Monoclinic BaSrBi4O12 from first principles

BaSrBi4O12 was derived from SrBi2O6 (P-31m) by replacing 50% of the Sr by Ba in an ordered pattern.

We optimised the atoms and lattice with plane-wave r2SCAN in VASP, keeping the symmetry. We then ran the hybrid HSE06 (VASP) on the result. For comparison we relaxed it with PBEsol (VASP) and the machine-learned potential SevenNet-l3i5.

Computing times, on virtual CPUs of a shared Intel Xeon server
Method | k-points | One run
r2SCAN (VASP) | 4×4×4 | not given
r2SCAN (GPAW) | 4×4×4 | 12 min on 8 CPUs
PBEsol (VASP) | 4×4×4 | not given
r2SCAN+rVV10 (VASP) | 4×4×4 | not given
r2SCANh (VASP) | 2×2×2 | not given
HSE06 (VASP) | 2×2×2 | not given
SevenNet-l3i5 | n/a | under 1 s on 1 CPU
One run is the wall time to compute the 18-atom cell from scratch, at fixed geometry with those k-points, plus any analysis of its bands, orbitals and charges, which differs between methods.

Spin-orbit coupling is left out of the properties listed below, though the crystal holds Bi.

Monoclinic, C2/m (No. 12), with a = 12.460 Å, b = 9.713 Å, c = 5.604 Å, β = 116.6°
O 4i (0.1456, 0, 0.762), 4i (0.6428, 0, 0.275), 8j (0.1432, 0.191, 0.335), 8j (0.3548, 0.185, 0.170)
Ba 2a (0, 0, 0)
Sr 2d (0, 1/2, 1/2)
Bi 8j (0.2477, 0.333, 0.248)

Ba has 6 O at 2.67 to 2.69 Å; Sr has 6 O at 2.60 to 2.63 Å; Bi has 6 O at 2.10 to 2.14 Å.

Property | Method and value
Band gap (eV) | r2SCAN gives 1.76, HSE06 gives 2.71, PBEsol gives 1.33
Formation energy (eV/atom) | r2SCAN gives −1.519, PBEsol gives −1.458, SevenNet-l3i5 gives −1.367
Volume per atom (Å³) | r2SCAN gives 16.84, PBEsol gives 16.69, SevenNet-l3i5 gives 17.49
Bulk modulus (GPa) | SevenNet-l3i5 gives 63
Harmonic-mean electron mass (m_e) | r2SCAN gives 0.435, PBEsol gives 0.406

In r2SCAN the gap is indirect; the valence edge is mainly O p; the conduction edge is mainly O p and Bi s.

At 0 K, SevenNet-l3i5 finds no imaginary vibration in a supercell of 36 atoms. Its r2SCAN energy of mixing from SrBi2O6 and BaBi2O6 in the P-31m structure is +6 meV/atom.